Crystal record: Tl2AuCuO2 (C2/m)

Tl2AuCuO2 was derived from Cs2AuCuO2 (C2/m; itself made from CsCuO by substitution) by replacing Cs by Tl.

Method
We optimised the atoms and lattice with plane-wave PBEsol in VASP, keeping the symmetry. We then ran the hybrid B3LYP (our DFT code) on the result. For comparison we relaxed it with PBE+U+D4 (our DFT code; an effective U of 5 eV on Cu d (orthogonalised atomic orbitals)) and r2SCAN (our DFT code).

Computing times, on virtual CPUs of a shared Intel Xeon (Granite Rapids) server
Method | k-points | One run
PBEsol (VASP) | 5×5×5 | not given
PBE+U+D4 (our DFT code) | 5×5×5 | 20 s on 1 CPU
r2SCAN (our DFT code) | 5×5×5 | 31 s on 1 CPU
B3LYP (our DFT code) | 3×3×3 | 1.9 min on 1 CPU
One run is the wall time to compute the 6-atom cell from scratch, at fixed geometry with those k-points, plus any analysis of its bands, orbitals and charges, which differs between methods.

The cell's proportions changed by 74% as it relaxed. Relaxed with PBEsol (our DFT code) in place of PBEsol (VASP), this cell has proportions that differ by 3%, so its geometry is uncertain. The B3LYP k-mesh misses a band edge, which was reached by a step of 0.41 eV along the PBEsol bands. Spin-orbit coupling is left out of the properties listed below, though the crystal holds Tl. In PBE+U+D4 and r2SCAN, the conduction edge lies off the points of symmetry and was only roughly located, which at times puts the electron mass 10% or more off. In PBE+U+D4 and r2SCAN, the valence edge lies off the points of symmetry and was only roughly located, which at times puts the hole mass 10% or more off.

Structure
The crystal is monoclinic, C2/m (No. 12), with a = 10.760 Å, b = 3.973 Å, c = 6.088 Å, β = 103.8°. Its sites are O 4i (0.3876, 0, 0.180); Cu 2b (0, 1/2, 0); Tl 4i (0.2323, 0, 0.724); Au 2d (0, 1/2, 1/2).

Stability
At 0 K, PBEsol finds no imaginary vibration at the zone centre.

Properties
Property | PBEsol | B3LYP | PBE+U+D4 | r2SCAN
Band gap (eV) | 0.65 | 1.98 | 0.74 | 0.98
Formation energy (eV/atom) | −0.374 | n/a | n/a | −0.450
Volume per atom (Å³) | 21.06 | n/a | 21.42 | 21.90
Bulk modulus (GPa) | n/a | n/a | 22 | 22
Harmonic-mean electron mass (m_e) | n/a | n/a | 0.323 | 0.477
Harmonic-mean hole mass (m_e) | n/a | n/a | 0.96 | 1.06

In PBEsol the gap is indirect; the valence edge is mainly Cu d and O p. Local-orbital PBE in the program CP2K has no result, as it relaxes the crystal to another structure. The machine-learned potential SevenNet-0 has no result, as it relaxes the crystal to another structure.